Relaxed structures: VO2

In VO2, every V atom was replaced by Ti or Zr. Each began in the structure of VO2, and the atoms and the lattice relaxed within its symmetry.

VO2 (P21/c), spin-polarized, relaxed in r2SCAN (VASP):
{"group": "P2_1/c", "cell": {"a": 4.739, "b": 4.791, "c": 4.941, "beta": 101.23}, "sites": [["O", "4e", 0.0681, 0.1724, 0.852], ["O", "4e", 0.4429, 0.7417, 0.9777], ["V", "4e", 0.2777, 0.0533, 0.2073]]}

VO2 (P21/c), spin-polarized, relaxed in LDA (CP2K):
{"group": "P2_1/c", "cell": {"a": 4.675, "b": 4.728, "c": 4.853, "beta": 101.4}, "sites": [["O", "4e", 0.0682, 0.1661, 0.8464], ["O", "4e", 0.4413, 0.7409, 0.9831], ["V", "4e", 0.2786, 0.0522, 0.2046]]}

TiO2 (P21/c), held on the lattice of VO2, relaxed in r2SCAN (VASP):
{"group": "P2_1/c", "cell": {"a": 4.739, "b": 4.791, "c": 4.941, "beta": 101.23}, "sites": [["O", "4e", 0.0693, 0.1618, 0.8357], ["O", "4e", 0.4379, 0.7416, 0.9789], ["Ti", "4e", 0.28, 0.0508, 0.2094]]}

TiO2 (P21/c), held on the lattice of VO2, relaxed in PBEsol (VASP):
{"group": "P2_1/c", "cell": {"a": 4.722, "b": 4.771, "c": 4.903, "beta": 101.5}, "sites": [["O", "4e", 0.0698, 0.1583, 0.8318], ["O", "4e", 0.4362, 0.7415, 0.9803], ["Ti", "4e", 0.281, 0.0524, 0.2095]]}

TiO2 (P21/c), held on the lattice of VO2, relaxed in LDA (CP2K):
{"group": "P2_1/c", "cell": {"a": 4.675, "b": 4.728, "c": 4.852, "beta": 101.38}, "sites": [["O", "4e", 0.0712, 0.1552, 0.8294], ["O", "4e", 0.4353, 0.7413, 0.9816], ["Ti", "4e", 0.2813, 0.0522, 0.2095]]}
